Relaxed structures: Ag3SbS3

In Ag3SbS3, one Sb atom in 6 was replaced by As or Sn. All runs used one cell of 42 atoms, in which the atoms and the lattice relaxed.

Ag3SbS3 (R3c), relaxed in r2SCAN:
{"group": "R3c", "cell": {"a": 10.922, "c": 9.285}, "sites": [["Ag", "18b", 0.0808, 0.375, 0.9624], ["S", "18b", 0.106, 0.2259, 0.6302], ["Sb", "6a", 0, 0, 0.4964]]}

As substituting for Sb in Ag3SbS3 (R3c), 1 in 6, relaxed in r2SCAN:
{"group": "P3", "cell": {"a": 10.899, "c": 9.251}, "sites": [["Ag", "3d", 0.0783, 0.7035, 0.0328], ["Ag", "3d", 0.0834, 0.359, 0.5482], ["Ag", "3d", 0.2901, 0.2609, 0.695], ["Ag", "3d", 0.2924, 0.034, 0.2078], ["Ag", "3d", 0.4133, 0.3684, 0.3708], ["Ag", "3d", 0.4209, 0.0433, 0.8757], ["As", "1a", 0, 0, 0.485], ["S", "3d", 0.0967, 0.8827, 0.3693], ["S", "3d", 0.1044, 0.2272, 0.8658], ["S", "3d", 0.107, 0.5488, 0.2054], ["S", "3d", 0.1083, 0.5553, 0.7], ["S", "3d", 0.4404, 0.21, 0.5376], ["S", "3d", 0.4407, 0.2264, 0.0408], ["Sb", "1a", 0, 0, 0.9979], ["Sb", "1b", "1/3", "2/3", 0.3398], ["Sb", "1b", "1/3", "2/3", 0.8365], ["Sb", "1c", "2/3", "1/3", 0.176], ["Sb", "1c", "2/3", "1/3", 0.6719]]}

As substituting for Sb in Ag3SbS3 (R3c), 1 in 6, relaxed in PBE:
{"group": "P3", "cell": {"a": 10.909, "c": 9.647}, "sites": [["Ag", "3d", 0.0789, 0.7028, 0.0363], ["Ag", "3d", 0.0821, 0.3618, 0.5439], ["Ag", "3d", 0.29, 0.0363, 0.2065], ["Ag", "3d", 0.2913, 0.2587, 0.7004], ["Ag", "3d", 0.4157, 0.3706, 0.3713], ["Ag", "3d", 0.4168, 0.0432, 0.8727], ["As", "1a", 0, 0, 0.4817], ["S", "3d", 0.1039, 0.8872, 0.3702], ["S", "3d", 0.1045, 0.551, 0.2065], ["S", "3d", 0.1055, 0.5488, 0.7007], ["S", "3d", 0.1128, 0.2299, 0.8696], ["S", "3d", 0.4379, 0.2158, 0.5383], ["S", "3d", 0.4382, 0.2198, 0.04], ["Sb", "1a", 0, 0, 0.9977], ["Sb", "1b", "1/3", "2/3", 0.3362], ["Sb", "1b", "1/3", "2/3", 0.8319], ["Sb", "1c", "2/3", "1/3", 0.1706], ["Sb", "1c", "2/3", "1/3", 0.6681]]}

Sn substituting for Sb in Ag3SbS3 (R3c), 1 in 6, spin-polarized, relaxed in r2SCAN:
{"group": "P3", "cell": {"a": 10.837, "c": 9.347}, "sites": [["Ag", "3d", 0.0837, 0.3846, 0.5347], ["Ag", "3d", 0.0889, 0.7152, 0.0448], ["Ag", "3d", 0.28, 0.2443, 0.6958], ["Ag", "3d", 0.2878, 0.0389, 0.2024], ["Ag", "3d", 0.4083, 0.3663, 0.368], ["Ag", "3d", 0.4166, 0.0439, 0.8706], ["S", "3d", 0.1039, 0.2265, 0.8709], ["S", "3d", 0.1054, 0.565, 0.7058], ["S", "3d", 0.1064, 0.5456, 0.2028], ["S", "3d", 0.11, 0.8768, 0.3719], ["S", "3d", 0.4395, 0.2289, 0.0366], ["S", "3d", 0.4396, 0.21, 0.5361], ["Sb", "1a", 0, 0, 0.006], ["Sb", "1b", "1/3", "2/3", 0.3378], ["Sb", "1b", "1/3", "2/3", 0.8387], ["Sb", "1c", "2/3", "1/3", 0.1706], ["Sb", "1c", "2/3", "1/3", 0.6704], ["Sn", "1a", 0, 0, 0.5107]]}

Sn substituting for Sb in Ag3SbS3 (R3c), 1 in 6, spin-polarized, relaxed in PBE:
{"group": "P3", "cell": {"a": 10.863, "c": 9.693}, "sites": [["Ag", "3d", 0.0829, 0.3851, 0.5357], ["Ag", "3d", 0.0874, 0.7127, 0.042], ["Ag", "3d", 0.2821, 0.246, 0.6977], ["Ag", "3d", 0.2883, 0.0363, 0.2024], ["Ag", "3d", 0.4024, 0.3621, 0.3675], ["Ag", "3d", 0.4155, 0.0437, 0.8709], ["S", "3d", 0.1031, 0.5588, 0.7069], ["S", "3d", 0.104, 0.5505, 0.2038], ["S", "3d", 0.1105, 0.2288, 0.871], ["S", "3d", 0.1171, 0.8816, 0.3736], ["S", "3d", 0.4368, 0.2134, 0.5365], ["S", "3d", 0.437, 0.2218, 0.0379], ["Sb", "1a", 0, 0, 0.0024], ["Sb", "1b", "1/3", "2/3", 0.3347], ["Sb", "1b", "1/3", "2/3", 0.8363], ["Sb", "1c", "2/3", "1/3", 0.1679], ["Sb", "1c", "2/3", "1/3", 0.6662], ["Sn", "1a", 0, 0, 0.5103]]}
